Relaxed structures: InGaTeSe

A uniaxial stress strained InGaTeSe along [001]. Positive strain is tensile. Indices refer to the conventional cell of the ordered crystal (P2/m). The atoms and the rest of the lattice relaxed, so that the only stress is the imposed one.

InGaTeSe (P2/m), unstable to distortion according to a learned potential, relaxed in r2SCAN (VASP):
{"group": "P2/m", "cell": {"a": 7.174, "b": 4.18, "c": 10.334, "beta": 90.44}, "sites": [["Ga", "1a", 0, 0, 0], ["Ga", "2n", 0.1555, 0.5, 0.3486], ["In", "1e", 0.5, 0.5, 0], ["In", "2m", 0.3367, 0, 0.6744], ["Se", "1c", 0, 0, 0.5], ["Se", "2m", 0.3388, 0, 0.1558], ["Te", "1h", 0.5, 0.5, 0.5], ["Te", "2n", 0.1577, 0.5, 0.8391]]}

InGaTeSe (P2/m), -1.6% uniaxial strain along [001], relaxed in r2SCAN (VASP):
{"group": "P2/m", "cell": {"a": 7.186, "b": 4.21, "c": 10.172, "beta": 90.52}, "sites": [["Ga", "1a", 0, 0, 0], ["Ga", "2n", 0.1569, 0.5, 0.3471], ["In", "1e", 0.5, 0.5, 0], ["In", "2m", 0.3352, 0, 0.6737], ["Se", "1c", 0, 0, 0.5], ["Se", "2m", 0.337, 0, 0.158], ["Te", "1h", 0.5, 0.5, 0.5], ["Te", "2n", 0.1572, 0.5, 0.8385]]}

InGaTeSe (P2/m), -1.6% uniaxial strain along [001], relaxed in PBE (VASP):
{"group": "P2/m", "cell": {"a": 7.213, "b": 4.28, "c": 10.245, "beta": 90.66}, "sites": [["Ga", "1a", 0, 0, 0], ["Ga", "2n", 0.1593, 0.5, 0.3457], ["In", "1e", 0.5, 0.5, 0], ["In", "2m", 0.3347, 0, 0.6741], ["Se", "1c", 0, 0, 0.5], ["Se", "2m", 0.3327, 0, 0.1605], ["Te", "1h", 0.5, 0.5, 0.5], ["Te", "2n", 0.1551, 0.5, 0.8381]]}

InGaTeSe (P2/m), -0.8% uniaxial strain along [001], relaxed in r2SCAN (VASP):
{"group": "P2/m", "cell": {"a": 7.18, "b": 4.194, "c": 10.254, "beta": 90.48}, "sites": [["Ga", "1a", 0, 0, 0], ["Ga", "2n", 0.1562, 0.5, 0.3477], ["In", "1e", 0.5, 0.5, 0], ["In", "2m", 0.3358, 0, 0.6739], ["Se", "1c", 0, 0, 0.5], ["Se", "2m", 0.338, 0, 0.1569], ["Te", "1h", 0.5, 0.5, 0.5], ["Te", "2n", 0.1575, 0.5, 0.8388]]}

InGaTeSe (P2/m), -0.8% uniaxial strain along [001], relaxed in PBE (VASP):
{"group": "P2/m", "cell": {"a": 7.219, "b": 4.258, "c": 10.328, "beta": 90.59}, "sites": [["Ga", "1a", 0, 0, 0], ["Ga", "2n", 0.1578, 0.5, 0.3468], ["In", "1e", 0.5, 0.5, 0], ["In", "2m", 0.3355, 0, 0.6743], ["Se", "1c", 0, 0, 0.5], ["Se", "2m", 0.3348, 0, 0.1585], ["Te", "1h", 0.5, 0.5, 0.5], ["Te", "2n", 0.156, 0.5, 0.8385]]}

InGaTeSe (P2/m), +0.8% uniaxial strain along [001], relaxed in r2SCAN (VASP):
{"group": "P2/m", "cell": {"a": 7.165, "b": 4.166, "c": 10.42, "beta": 90.41}, "sites": [["Ga", "1a", 0, 0, 0], ["Ga", "2n", 0.1547, 0.5, 0.3496], ["In", "1e", 0.5, 0.5, 0], ["In", "2m", 0.3378, 0, 0.675], ["Se", "1c", 0, 0, 0.5], ["Se", "2m", 0.3395, 0, 0.1546], ["Te", "1h", 0.5, 0.5, 0.5], ["Te", "2n", 0.1576, 0.5, 0.8393]]}

InGaTeSe (P2/m), +0.8% uniaxial strain along [001], relaxed in PBE (VASP):
{"group": "P2/m", "cell": {"a": 7.204, "b": 4.227, "c": 10.495, "beta": 90.5}, "sites": [["Ga", "1a", 0, 0, 0], ["Ga", "2n", 0.1552, 0.5, 0.3489], ["In", "1e", 0.5, 0.5, 0], ["In", "2m", 0.3377, 0, 0.6752], ["Se", "1c", 0, 0, 0.5], ["Se", "2m", 0.3366, 0, 0.1557], ["Te", "1h", 0.5, 0.5, 0.5], ["Te", "2n", 0.1565, 0.5, 0.8391]]}

InGaTeSe (P2/m), +1.6% uniaxial strain along [001], relaxed in r2SCAN (VASP):
{"group": "P2/m", "cell": {"a": 7.156, "b": 4.156, "c": 10.502, "beta": 90.34}, "sites": [["Ga", "1a", 0, 0, 0], ["Ga", "2n", 0.1531, 0.5, 0.3512], ["In", "1e", 0.5, 0.5, 0], ["In", "2m", 0.3399, 0, 0.676], ["Se", "1c", 0, 0, 0.5], ["Se", "2m", 0.34, 0, 0.1534], ["Te", "1h", 0.5, 0.5, 0.5], ["Te", "2n", 0.1575, 0.5, 0.8395]]}

InGaTeSe (P2/m), +1.6% uniaxial strain along [001], relaxed in PBE (VASP):
{"group": "P2/m", "cell": {"a": 7.2, "b": 4.213, "c": 10.578, "beta": 90.42}, "sites": [["Ga", "1a", 0, 0, 0], ["Ga", "2n", 0.1536, 0.5, 0.3504], ["In", "1e", 0.5, 0.5, 0], ["In", "2m", 0.3393, 0, 0.676], ["Se", "1c", 0, 0, 0.5], ["Se", "2m", 0.3373, 0, 0.1543], ["Te", "1h", 0.5, 0.5, 0.5], ["Te", "2n", 0.1564, 0.5, 0.8395]]}

InGaTeSe (P2/m), +1.6% uniaxial strain along [001], other dimensions held, relaxed in r2SCAN (VASP):
{"group": "P2/m", "cell": {"a": 7.174, "b": 4.18, "c": 10.502, "beta": 90.46}, "sites": [["Ga", "1a", 0, 0, 0], ["Ga", "2n", 0.152, 0.5, 0.3523], ["In", "1e", 0.5, 0.5, 0], ["In", "2m", 0.3407, 0, 0.6765], ["Se", "1c", 0, 0, 0.5], ["Se", "2m", 0.3408, 0, 0.1532], ["Te", "1h", 0.5, 0.5, 0.5], ["Te", "2n", 0.1579, 0.5, 0.839]]}

InGaTeSe (P2/m), +1.6% uniaxial strain along [001], other dimensions held, relaxed in PBE (VASP):
{"group": "P2/m", "cell": {"a": 7.214, "b": 4.241, "c": 10.578, "beta": 90.54}, "sites": [["Ga", "1a", 0, 0, 0], ["Ga", "2n", 0.1527, 0.5, 0.3512], ["In", "1e", 0.5, 0.5, 0], ["In", "2m", 0.34, 0, 0.6764], ["Se", "1c", 0, 0, 0.5], ["Se", "2m", 0.3381, 0, 0.154], ["Te", "1h", 0.5, 0.5, 0.5], ["Te", "2n", 0.1568, 0.5, 0.839]]}
